Crystal record: Co4SiSb2 (I4/mcm)

The starting structure is that of V4SiSb2 (I4/mcm), with V replaced by Co.

VASP relaxed the atoms and the lattice in PBE, with PBE PAW potentials (Si, Co, Sb), a 520 eV cutoff, Gaussian smearing of 0.1 eV and 6×6×6 k-points along the computed cell's own vectors. The spins are collinear and spin–orbit coupling is left out, so no moment has an orbital part. An atom's moment is the part within a sphere round it, so the atoms' moments needn't add up to the cell's. In a test, a search of spin orders like the one below ended with antiparallel spins for three in four known antiferromagnets, and with parallel ones for seven in eight ferromagnets.

Computing times, on virtual CPUs of a shared server
Method | k-points | Work | Runs | Total CPU time
PBE (VASP) | 6×6×6 | 1 cell of 14 atoms, relaxed | 6 | 4.9 h
A total includes any relaxation, mostly from another method's geometry, and further runs for band edges, spin states, other properties or references, whose cells and meshes can differ.

The PBE formation energy is against the pure elements, each relaxed by the same method, and has no fitted corrections. In a test on known compounds, such values lay typically 0.05 eV per atom from measured enthalpies, and over 0.18 in one case of ten. It doesn't show whether the crystal is stable against other compounds.

Net spin moment of the 14-atom cell: PBE gives 3.20 μB
Formation energy: PBE gives −0.148 eV/atom
Volume: PBE gives 14.24 Å³ per atom

In PBE the state given has parallel spins, and no gap or one of under 0.1 eV. Its spins started with sizes of 2.5 μB on Co. The crystal was first relaxed from a start with parallel spins, and two other patterns of signs were then tried at that geometry. The first state is the one given. The nearest other had antiparallel spins that cancel, and lay within 1 meV per atom of Co of it, above or below. So small a difference leaves the true order open. The relaxation kept the symmetry of the atoms and their starting spins. Any distortions of under 0.02 Å were then averaged out.

The crystal is tetragonal, I4/mcm (No. 140), with a = 9.322 Å, c = 4.588 Å. These and the sites are of the conventional cell, and the computed one has 14 atoms.

Element | Site | Position | Spin moment in PBE (μB)
Si | 4a | 0, 0, 1/4 | −0.01
Co | 16k | 0.2020, 0.0814, 0 | 0.42
Sb | 8h | 0.1475, 0.3525, 0 | 0.00